Crystal record: PuPt (R-3m)

PuPt was derived from PuPt (Cmcm) by relaxing it anew from the CuPt type structure.

Method
We optimised the atoms and lattice with plane-wave PBEsol in our DFT code, keeping the symmetry. We then ran the hybrid HSE06 (our DFT code) on the result.

Computing times, on virtual CPUs of a shared AMD EPYC server
Method | k-points | One run
PBEsol (our DFT code) | 13×13×13 | 51 s on 1 CPU
HLE17 (VASP) | 13×13×13 | not given
r2SCAN (VASP) | 13×13×13 | not given
HSE06 (our DFT code) | 11×11×11 | 3.4 min on 16 CPUs
One run is the wall time to compute the 2-atom cell from scratch, at fixed geometry with those k-points, plus any analysis of its bands, orbitals and charges, which differs between methods.

In compounds of U, Np and Pu the orbital moment opposes the spin and is usually the larger, so a spin moment doesn't compare with a measured moment. Several 5f metals to which DFT gives moments, such as δ-Pu and UAl2, really have no magnetic order. Spin-orbit coupling is strong in a 5f shell, and a method leaves it out unless its name or settings say otherwise. Energies that count from Pu use its fcc form with parallel spins, and not the stable α phase. PBEsol: Without a Hubbard U, the 5f levels lie too near the Fermi level, and PBEsol's volumes for magnetic 5f compounds are typically 4 to 5% below the measured ones. HSE06: A partly filled 5f shell can settle in one of several states, which need not be the lowest, nor the same in every cell. HSE06 tends to make a metal's bands too wide and its moments too large, so a GGA is often nearer to measurement. Bulk PuPt (CuPt type) was computed with parallel spins. At its relaxed geometry under PBEsol, the lower of two antiparallel starts ends about 175 meV per magnetic atom lower, so the moment, gap and stability given are not the ground state's.

Structure
data_PuPt
_symmetry_space_group_name_H-M 'R-3m'
_symmetry_Int_Tables_number 166
_cell_length_a 2.827
_cell_length_b 2.827
_cell_length_c 15.424
_cell_angle_alpha 90
_cell_angle_beta 90
_cell_angle_gamma 120
loop_
_atom_site_label
_atom_site_fract_x
_atom_site_fract_y
_atom_site_fract_z
Pu1 0 0 0
Pt1 0 0 0.5

Stability
At 0 K, PBEsol finds no imaginary vibration at the zone centre. In PBEsol another structure, of space group Cmcm, lies 375 meV/atom lower.

Properties
Property | PBEsol | HSE06
Formation energy (eV/atom) | −0.490 | n/a
Spin moment per atom (μB) | 2.16 | 2.65
Volume per atom (Å³) | 17.79 | n/a
Bulk modulus (GPa) | 122 | n/a

It has no band gap in PBEsol, and the states at the Fermi level are mainly Pu f. It has none in HSE06 either. r2SCAN in the program VASP disagrees on the volume per atom, giving 19.31 Å³. The machine-learned potential MACE-MPA-0 disagrees on the volume per atom, giving 19.27 Å³.